Relaxed structures: BaSnS3

In BaSnS3, every Ba atom was replaced by Ca or Sr. Each began in the structure of BaSnS3, and the atoms and the lattice relaxed within its symmetry.

BaSnS3 (R-3c), relaxed in revTPSS (VASP):
{"group": "R-3c", "cell": {"a": 7.277, "c": 16.591}, "sites": [["Ba", "6a", 0, 0, 0.25], ["S", "18e", 0, 0.4281, 0.25], ["Sn", "6b", 0, 0, 0]]}

BaSnS3 (R-3c), relaxed in r2SCANh+SOC (our DFT code):
{"group": "R-3c", "cell": {"a": 7.233, "c": 16.659}, "sites": [["Ba", "6a", 0, 0, 0.25], ["S", "18e", 0, 0.429, 0.25], ["Sn", "6b", 0, 0, 0]]}

BaSnS3 (R-3c), relaxed in PBEsol+D3 (SIESTA):
{"group": "R-3c", "cell": {"a": 7.301, "c": 16.248}, "sites": [["Ba", "6a", 0, 0, 0.25], ["S", "18e", 0, 0.4195, 0.25], ["Sn", "6b", 0, 0, 0]]}

CaSnS3 (R-3c), unstable to distortion according to a learned potential, relaxed in HSE06 (our DFT code):
{"group": "R-3c", "cell": {"a": 7.0, "c": 16.2}, "sites": [["Ca", "6a", 0, 0, 0.25], ["S", "18e", 0, 0.3927, 0.25], ["Sn", "6b", 0, 0, 0]]}

CaSnS3 (R-3c), unstable to distortion according to a learned potential, relaxed in PBEsol (our DFT code):
{"group": "R-3c", "cell": {"a": 7.019, "c": 15.908}, "sites": [["Ca", "6a", 0, 0, 0.25], ["S", "18e", 0, 0.3897, 0.25], ["Sn", "6b", 0, 0, 0]]}

CaSnS3 (R-3c), unstable to distortion according to a learned potential, relaxed in r2SCAN (our DFT code):
{"group": "R-3c", "cell": {"a": 7.023, "c": 16.218}, "sites": [["Ca", "6a", 0, 0, 0.25], ["S", "18e", 0, 0.3921, 0.25], ["Sn", "6b", 0, 0, 0]]}

CaSnS3 (R-3c), unstable to distortion according to a learned potential, relaxed in revTPSS (VASP):
{"group": "R-3c", "cell": {"a": 7.064, "c": 16.094}, "sites": [["Ca", "6a", 0, 0, 0.25], ["S", "18e", 0, 0.3927, 0.25], ["Sn", "6b", 0, 0, 0]]}

CaSnS3 (R-3c), unstable to distortion according to a learned potential, relaxed in r2SCANh+SOC (our DFT code):
{"group": "R-3c", "cell": {"a": 7.0, "c": 16.198}, "sites": [["Ca", "6a", 0, 0, 0.25], ["S", "18e", 0, 0.393, 0.25], ["Sn", "6b", 0, 0, 0]]}

SrSnS3 (R-3c), unstable to distortion according to a learned potential, relaxed in PBEsol (our DFT code):
{"group": "R-3c", "cell": {"a": 7.152, "c": 16.016}, "sites": [["S", "18e", 0, 0.4057, 0.25], ["Sn", "6b", 0, 0, 0], ["Sr", "6a", 0, 0, 0.25]]}

SrSnS3 (R-3c), unstable to distortion according to a learned potential, relaxed in r2SCAN (our DFT code):
{"group": "R-3c", "cell": {"a": 7.163, "c": 16.312}, "sites": [["S", "18e", 0, 0.4087, 0.25], ["Sn", "6b", 0, 0, 0], ["Sr", "6a", 0, 0, 0.25]]}

SrSnS3 (R-3c), unstable to distortion according to a learned potential, relaxed in revTPSS (VASP):
{"group": "R-3c", "cell": {"a": 7.193, "c": 16.221}, "sites": [["S", "18e", 0, 0.4088, 0.25], ["Sn", "6b", 0, 0, 0], ["Sr", "6a", 0, 0, 0.25]]}

SrSnS3 (R-3c), unstable to distortion according to a learned potential, relaxed in r2SCANh+SOC (our DFT code):
{"group": "R-3c", "cell": {"a": 7.137, "c": 16.289}, "sites": [["S", "18e", 0, 0.4094, 0.25], ["Sn", "6b", 0, 0, 0], ["Sr", "6a", 0, 0, 0.25]]}

SrSnS3 (R-3c), unstable to distortion according to a learned potential, relaxed in PBEsol+D3 (SIESTA):
{"group": "R-3c", "cell": {"a": 7.2, "c": 15.888}, "sites": [["S", "18e", 0, 0.4018, 0.25], ["Sn", "6b", 0, 0, 0], ["Sr", "6a", 0, 0, 0.25]]}

SrSnS3 (R-3c), held on the lattice of BaSnS3, relaxed in HSE06 (our DFT code):
{"group": "R-3c", "cell": {"a": 7.234, "c": 16.628}, "sites": [["S", "18e", 0, 0.4093, 0.25], ["Sn", "6b", 0, 0, 0], ["Sr", "6a", 0, 0, 0.25]]}

SrSnS3 (R-3c), held on the lattice of BaSnS3, relaxed in PBEsol (our DFT code):
{"group": "R-3c", "cell": {"a": 7.241, "c": 16.368}, "sites": [["S", "18e", 0, 0.4066, 0.25], ["Sn", "6b", 0, 0, 0], ["Sr", "6a", 0, 0, 0.25]]}

SrSnS3 (R-3c), held on the lattice of BaSnS3, relaxed in r2SCAN (our DFT code):
{"group": "R-3c", "cell": {"a": 7.261, "c": 16.689}, "sites": [["S", "18e", 0, 0.4095, 0.25], ["Sn", "6b", 0, 0, 0], ["Sr", "6a", 0, 0, 0.25]]}

SrSnS3 (R-3c), held on the lattice of BaSnS3, relaxed in revTPSS (VASP):
{"group": "R-3c", "cell": {"a": 7.277, "c": 16.595}, "sites": [["S", "18e", 0, 0.4098, 0.25], ["Sn", "6b", 0, 0, 0], ["Sr", "6a", 0, 0, 0.25]]}

SrSnS3 (R-3c), held on the lattice of BaSnS3, relaxed in r2SCANh+SOC (our DFT code):
{"group": "R-3c", "cell": {"a": 7.235, "c": 16.654}, "sites": [["S", "18e", 0, 0.4102, 0.25], ["Sn", "6b", 0, 0, 0], ["Sr", "6a", 0, 0, 0.25]]}
